Relaxed structures: Zr2Sn2PtS10

Hydrostatic pressure was applied to Zr2Sn2PtS10. The atoms and the lattice relaxed at each pressure.

Zr2Sn2PtS10 (P-3m1), relaxed in HSE06+D3(BJ) (our DFT code):
{"group": "P-3m1", "cell": {"a": 3.596, "c": 27.675}, "sites": [["Pt", "1a", 0, 0, 0], ["S", "2d", "1/3", "2/3", 0.0422], ["S", "2d", "1/3", "2/3", 0.2425], ["S", "2d", "1/3", "2/3", 0.4486], ["S", "2d", "1/3", "2/3", 0.6569], ["S", "2d", "1/3", "2/3", 0.8629], ["Sn", "2c", 0, 0, 0.3958], ["Zr", "2c", 0, 0, 0.1898]]}

Zr2Sn2PtS10 (P-3m1), relaxed in vdW-DF-cx (SIESTA):
{"group": "P-3m1", "cell": {"a": 3.64, "c": 28.033}, "sites": [["Pt", "1a", 0, 0, 0], ["S", "2d", "1/3", "2/3", 0.0429], ["S", "2d", "1/3", "2/3", 0.2421], ["S", "2d", "1/3", "2/3", 0.4503], ["S", "2d", "1/3", "2/3", 0.6581], ["S", "2d", "1/3", "2/3", 0.8625], ["Sn", "2c", 0, 0, 0.3961], ["Zr", "2c", 0, 0, 0.1898]]}

Zr2Sn2PtS10 (P-3m1), at 0.5 GPa, relaxed in r2SCAN+D3(BJ) (our DFT code):
{"group": "P-3m1", "cell": {"a": 3.63, "c": 28.384}, "sites": [["Pt", "1a", 0, 0, 0], ["S", "2d", "1/3", "2/3", 0.0416], ["S", "2d", "1/3", "2/3", 0.2418], ["S", "2d", "1/3", "2/3", 0.448], ["S", "2d", "1/3", "2/3", 0.6556], ["S", "2d", "1/3", "2/3", 0.8609], ["Sn", "2c", 0, 0, 0.3962], ["Zr", "2c", 0, 0, 0.1905]]}

Zr2Sn2PtS10 (P-3m1), at 0.5 GPa, relaxed in rVV10 (our DFT code):
{"group": "P-3m1", "cell": {"a": 3.688, "c": 28.218}, "sites": [["Pt", "1a", 0, 0, 0], ["S", "2d", "1/3", "2/3", 0.0427], ["S", "2d", "1/3", "2/3", 0.2429], ["S", "2d", "1/3", "2/3", 0.45], ["S", "2d", "1/3", "2/3", 0.6566], ["S", "2d", "1/3", "2/3", 0.861], ["Sn", "2c", 0, 0, 0.3967], ["Zr", "2c", 0, 0, 0.191]]}

Zr2Sn2PtS10 (P-3m1), at 0.5 GPa, relaxed in HSE06+D3(BJ) (our DFT code):
{"group": "P-3m1", "cell": {"a": 3.59, "c": 27.435}, "sites": [["Pt", "1a", 0, 0, 0], ["S", "2d", "1/3", "2/3", 0.0426], ["S", "2d", "1/3", "2/3", 0.2431], ["S", "2d", "1/3", "2/3", 0.4493], ["S", "2d", "1/3", "2/3", 0.6572], ["S", "2d", "1/3", "2/3", 0.8633], ["Sn", "2c", 0, 0, 0.396], ["Zr", "2c", 0, 0, 0.1899]]}

Zr2Sn2PtS10 (P-3m1), at 0.5 GPa, relaxed in vdW-DF-cx (SIESTA):
{"group": "P-3m1", "cell": {"a": 3.634, "c": 27.737}, "sites": [["Pt", "1a", 0, 0, 0], ["S", "2d", "1/3", "2/3", 0.0434], ["S", "2d", "1/3", "2/3", 0.2429], ["S", "2d", "1/3", "2/3", 0.4511], ["S", "2d", "1/3", "2/3", 0.6585], ["S", "2d", "1/3", "2/3", 0.863], ["Sn", "2c", 0, 0, 0.3963], ["Zr", "2c", 0, 0, 0.19]]}

Zr2Sn2PtS10 (P-3m1), at 1 GPa, relaxed in r2SCAN+D3(BJ) (our DFT code):
{"group": "P-3m1", "cell": {"a": 3.624, "c": 28.095}, "sites": [["Pt", "1a", 0, 0, 0], ["S", "2d", "1/3", "2/3", 0.042], ["S", "2d", "1/3", "2/3", 0.2425], ["S", "2d", "1/3", "2/3", 0.4486], ["S", "2d", "1/3", "2/3", 0.656], ["S", "2d", "1/3", "2/3", 0.8614], ["Sn", "2c", 0, 0, 0.3963], ["Zr", "2c", 0, 0, 0.1906]]}

Zr2Sn2PtS10 (P-3m1), at 1 GPa, relaxed in rVV10 (our DFT code):
{"group": "P-3m1", "cell": {"a": 3.681, "c": 27.967}, "sites": [["Pt", "1a", 0, 0, 0], ["S", "2d", "1/3", "2/3", 0.0431], ["S", "2d", "1/3", "2/3", 0.2435], ["S", "2d", "1/3", "2/3", 0.4506], ["S", "2d", "1/3", "2/3", 0.6569], ["S", "2d", "1/3", "2/3", 0.8614], ["Sn", "2c", 0, 0, 0.3968], ["Zr", "2c", 0, 0, 0.1911]]}

Zr2Sn2PtS10 (P-3m1), at 1 GPa, relaxed in HSE06+D3(BJ) (our DFT code):
{"group": "P-3m1", "cell": {"a": 3.584, "c": 27.225}, "sites": [["Pt", "1a", 0, 0, 0], ["S", "2d", "1/3", "2/3", 0.043], ["S", "2d", "1/3", "2/3", 0.2436], ["S", "2d", "1/3", "2/3", 0.4498], ["S", "2d", "1/3", "2/3", 0.6575], ["S", "2d", "1/3", "2/3", 0.8636], ["Sn", "2c", 0, 0, 0.3961], ["Zr", "2c", 0, 0, 0.19]]}

Zr2Sn2PtS10 (P-3m1), at 1 GPa, relaxed in vdW-DF-cx (SIESTA):
{"group": "P-3m1", "cell": {"a": 3.627, "c": 27.49}, "sites": [["Pt", "1a", 0, 0, 0], ["S", "2d", "1/3", "2/3", 0.0438], ["S", "2d", "1/3", "2/3", 0.2433], ["S", "2d", "1/3", "2/3", 0.4516], ["S", "2d", "1/3", "2/3", 0.6589], ["S", "2d", "1/3", "2/3", 0.8636], ["Sn", "2c", 0, 0, 0.3963], ["Zr", "2c", 0, 0, 0.1899]]}

Zr2Sn2PtS10 (P-3m1), at 1.5 GPa, relaxed in r2SCAN+D3(BJ) (our DFT code):
{"group": "P-3m1", "cell": {"a": 3.618, "c": 27.849}, "sites": [["Pt", "1a", 0, 0, 0], ["S", "2d", "1/3", "2/3", 0.0424], ["S", "2d", "1/3", "2/3", 0.243], ["S", "2d", "1/3", "2/3", 0.4492], ["S", "2d", "1/3", "2/3", 0.6563], ["S", "2d", "1/3", "2/3", 0.8618], ["Sn", "2c", 0, 0, 0.3964], ["Zr", "2c", 0, 0, 0.1907]]}

Zr2Sn2PtS10 (P-3m1), at 1.5 GPa, relaxed in rVV10 (our DFT code):
{"group": "P-3m1", "cell": {"a": 3.675, "c": 27.751}, "sites": [["Pt", "1a", 0, 0, 0], ["S", "2d", "1/3", "2/3", 0.0435], ["S", "2d", "1/3", "2/3", 0.244], ["S", "2d", "1/3", "2/3", 0.4511], ["S", "2d", "1/3", "2/3", 0.6572], ["S", "2d", "1/3", "2/3", 0.8617], ["Sn", "2c", 0, 0, 0.3969], ["Zr", "2c", 0, 0, 0.1912]]}

Zr2Sn2PtS10 (P-3m1), at 1.5 GPa, relaxed in HSE06+D3(BJ) (our DFT code):
{"group": "P-3m1", "cell": {"a": 3.578, "c": 27.039}, "sites": [["Pt", "1a", 0, 0, 0], ["S", "2d", "1/3", "2/3", 0.0433], ["S", "2d", "1/3", "2/3", 0.2441], ["S", "2d", "1/3", "2/3", 0.4502], ["S", "2d", "1/3", "2/3", 0.6578], ["S", "2d", "1/3", "2/3", 0.8639], ["Sn", "2c", 0, 0, 0.3962], ["Zr", "2c", 0, 0, 0.1901]]}

Zr2Sn2PtS10 (P-3m1), at 1.5 GPa, relaxed in vdW-DF-cx (SIESTA):
{"group": "P-3m1", "cell": {"a": 3.621, "c": 27.285}, "sites": [["Pt", "1a", 0, 0, 0], ["S", "2d", "1/3", "2/3", 0.0441], ["S", "2d", "1/3", "2/3", 0.2437], ["S", "2d", "1/3", "2/3", 0.452], ["S", "2d", "1/3", "2/3", 0.6593], ["S", "2d", "1/3", "2/3", 0.864], ["Sn", "2c", 0, 0, 0.3963], ["Zr", "2c", 0, 0, 0.1899]]}
